Relaxed structures: ZnSe

One point defect at a time was put into ZnSe: Zn interstitial; Li interstitial; O interstitial. The perfect cell has 32 atoms. Its lattice was held, and the atoms relaxed.

A neutral Zn interstitial in ZnSe (F-43m), 32-atom cell, relaxed in PBE (VASP):
{"group": "I-43m", "cell": {"a": 11.479}, "sites": [["Se", "8c", 0.2483, 0.2483, 0.7517], ["Se", "12d", 0, 0.25, 0.5], ["Se", "12e", 0, 0, 0.2593], ["Zn", "2a", 0, 0, 0], ["Zn", "8c", 0.1288, 0.1288, 0.1288], ["Zn", "24g", 0.1211, 0.3744, 0.3744]]}

A neutral Li interstitial in ZnSe (F-43m), 32-atom cell, relaxed in PBE (VASP):
{"group": "I-43m", "cell": {"a": 11.479}, "sites": [["Li", "2a", 0, 0, 0], ["Se", "8c", 0.1258, 0.1258, 0.8742], ["Se", "24g", 0.1236, 0.3744, 0.6256], ["Zn", "8c", 0.2466, 0.2466, 0.2466], ["Zn", "12d", 0, 0.25, 0.5], ["Zn", "12e", 0, 0, 0.2564]]}

A neutral O interstitial in ZnSe (F-43m), 32-atom cell, relaxed in PBE (VASP):
33
Lattice="5.7396 -5.7396 5.7396 5.7396 5.7396 -5.7396 -5.7396 5.7396 5.7396" pbc="T T T"
Zn 2.852 5.736 -2.831
Se 9.989 1.477 -1.475
Se 1.445 4.286 -1.383
Se 4.234 7.179 -1.37
Zn 3.077 2.994 -0.07
Zn 11.248 0.063 0.063
Zn 0.033 5.74 0.067
Se 2.055 1.11 1.11
Se 7.203 1.411 1.411
Se 1.477 7.185 1.443
Se 9.989 -1.475 1.477
O 0.295 1.502 1.502
Se 4.408 4.356 1.453
Zn 2.879 5.719 2.849
Zn 0.059 8.625 2.84
Zn -0.192 2.854 2.854
Zn 5.821 2.869 2.869
Zn -2.895 5.759 2.941
Zn 3.077 -0.07 2.994
Se 1.443 4.201 4.201
Se 1.445 -1.383 4.286
Se -1.326 7.168 4.268
Se 4.408 1.453 4.356
Se 7.107 4.355 4.355
Zn 2.852 -2.831 5.736
Zn 0.033 0.067 5.74
Zn 2.879 2.849 5.719
Zn 0.085 5.684 5.684
Zn -2.895 2.941 5.759
Se 4.234 -1.37 7.179
Se 1.477 1.443 7.185
Se -1.326 4.268 7.168
Zn 0.059 2.84 8.625
